BaGdAuSe3 (Cmcm)

The starting structure is Materials Project mp-19942.

Method
VASP relaxed the atoms and the lattice in PBE+U, with PBE PAW potentials (Se, Ba_sv_GW, Gd, Au), a 520 eV cutoff, Gaussian smearing of 0.05 eV, U = 6 eV on Gd f and 6×6×2 k-points along the computed cell's own vectors. The spins are collinear and spin–orbit coupling is left out, so no moment has an orbital part. An atom's moment is the part within a sphere round it, so the atoms' moments needn't add up to the cell's. In a test, a search of spin orders like the one below ended with antiparallel spins for three in four known antiferromagnets, and with parallel ones for seven in eight ferromagnets.

Computing times, on virtual CPUs of a shared Intel Xeon server
Method | k-points | Work | Runs | Total CPU time
PBE+U (VASP) | 6×6×2 | 1 cell of 12 atoms, relaxed | 6 | 11 h
A total includes any relaxation, mostly from another method's geometry, and further runs for band edges, spin states, other properties or references, whose cells and meshes can differ.

The PBE+U formation energy is against the pure elements, each relaxed by the same method. It includes the fitted corrections of Wang et al. (2021) that the Materials Project uses: −0.472 eV for each Se. In a test on known compounds, such values lay typically 0.05 eV per atom from measured enthalpies, and over 0.18 in one case of ten. It doesn't show whether the crystal is stable against other compounds.

Results
Property | Method and value
Net spin moment of the 12-atom cell | PBE+U gives 14.00 μB
Formation energy | PBE+U gives −1.748 eV/atom
Volume | PBE+U gives 27.65 Å³ per atom

In PBE+U the state given has parallel spins, and a gap at the computed k-points. Its spins started with sizes of 7 μB on Gd. The crystal was first relaxed from a start with parallel spins, and two other patterns of signs were then tried at that geometry. The first state is the one given. The nearest other had antiparallel spins that cancel, and lay within 1 meV per atom of Gd of it, above or below. So small a difference leaves the true order open. The relaxation kept the symmetry of the atoms and their starting spins. Any distortions of under 0.02 Å were then averaged out.

Structure
The crystal is orthorhombic, Cmcm (No. 63), with a = 4.276 Å, b = 14.305 Å, c = 10.850 Å. These and the sites are of the conventional cell, and the computed one has 12 atoms.

Element | Site | Position | Spin moment in PBE+U (μB)
Se | 4c | 0, 0.0809, 1/4 | −0.02
Se | 8f | 0, 0.3617, 0.0524 | −0.02
Ba | 4c | 0, 0.2471, 3/4 | 0.00
Gd | 4a | 0, 0, 0 | 6.87
Au | 4c | 0, 0.4663, 1/4 | −0.01

Experiment
The measured lattice constant a is 4.212 Å (Yang and Ibers, 1999), while PBE+U gives 4.276 Å. The measured lattice constant b is 14.036 Å (Yang and Ibers, 1999), while PBE+U gives 14.305 Å. The measured lattice constant c is 10.657 Å (Yang and Ibers, 1999), while PBE+U gives 10.850 Å.